Relaxed structures: Fe4N

In Fe4N, a fraction x of the N atoms was replaced by C. Every composition used one cell of 10 atoms with 2 of these sites, and the atoms and the lattice relaxed.

Fe4N (Pm-3m), spin-polarized, relaxed in PBE (VASP):
{"group": "Pm-3m", "cell": {"a": 3.792}, "sites": [["Fe", "1a", 0, 0, 0], ["Fe", "3c", 0, 0.5, 0.5], ["N", "1b", 0.5, 0.5, 0.5]]}

Fe4N (Pm-3m), spin-polarized, relaxed in r2SCAN+rVV10 (VASP):
{"group": "Pm-3m", "cell": {"a": 3.789}, "sites": [["Fe", "1a", 0, 0, 0], ["Fe", "3c", 0, 0.5, 0.5], ["N", "1b", 0.5, 0.5, 0.5]]}

Fe8CN (Fm-3m), spin-polarized, relaxed in r2SCAN+rVV10 (VASP):
{"group": "Fm-3m", "cell": {"a": 7.601}, "sites": [["C", "4b", 0, 0, 0.5], ["Fe", "8c", 0.25, 0.25, 0.25], ["Fe", "24e", 0, 0, 0.2497], ["N", "4a", 0, 0, 0]]}
